Crystal record: Ca3Pd2Ni2Bi8 (Pbam)

The starting structure is that of Ca3Pd4Bi8 (Pbam), with the Pd on one of its sites replaced by Ni.

VASP relaxed the atoms and the lattice in PBE, with PBE PAW potentials (Ca_pv, Ni_pv, Pd, Bi), a 520 eV cutoff, Gaussian smearing of 0.1 eV and 3×2×6 k-points along the computed cell's own vectors. The spins are collinear and spin–orbit coupling is left out, so no moment has an orbital part. An atom's moment is the part within a sphere round it, so the atoms' moments needn't add up to the cell's.

Computing times, on virtual CPUs of a shared server
Method | k-points | Work | Runs | Total CPU time
PBE (VASP) | 3×2×6 | 1 cell of 30 atoms, relaxed | 6 | 15 h
A total includes any relaxation, mostly from another method's geometry, and further runs for band edges, spin states, other properties or references, whose cells and meshes can differ.

The PBE formation energy is against the pure elements, each relaxed by the same method, and has no fitted corrections. In a test on known compounds, such values lay typically 0.05 eV per atom from measured enthalpies, and over 0.18 in one case of ten. It doesn't show whether the crystal is stable against other compounds.

Net spin moment of the 30-atom cell: PBE gives 0.00 μB
Formation energy: PBE gives −0.416 eV/atom
Volume: PBE gives 25.77 Å³ per atom

In PBE the state given has no atom with a moment of 0.1 μB or more, and no gap or one of under 0.1 eV. Its spins started with sizes of 1.5 μB on Ni. The crystal was first relaxed from a start with parallel spins, and two other patterns of signs were then tried at that geometry. Both ended with much the same moments as the first. An order that wasn't tried may lie lower. The relaxation kept the symmetry of the atoms and their starting spins. Any distortions of under 0.02 Å were then averaged out.

The crystal is orthorhombic, Pbam (No. 55), with a = 10.793 Å, b = 16.908 Å, c = 4.236 Å. These and the sites are of the conventional cell, and the computed one has 30 atoms.

Element | Site | Position | Spin moment in PBE (μB)
Ca | 2a | 0, 0, 0 | 0.00
Ca | 4g | 0.1324, 0.3042, 0 | 0.00
Ni | 4h | 0.0386, 0.4287, 1/2 | 0.00
Pd | 4g | 0.4203, 0.3242, 0 | 0.00
Bi | 4h | 0.3871, 0.2086, 1/2 | 0.00
Bi | 4h | 0.0993, 0.1439, 1/2 | 0.00
Bi | 4g | 0.3723, 0.0407, 0 | 0.00
Bi | 4h | 0.2907, 0.4162, 1/2 | 0.00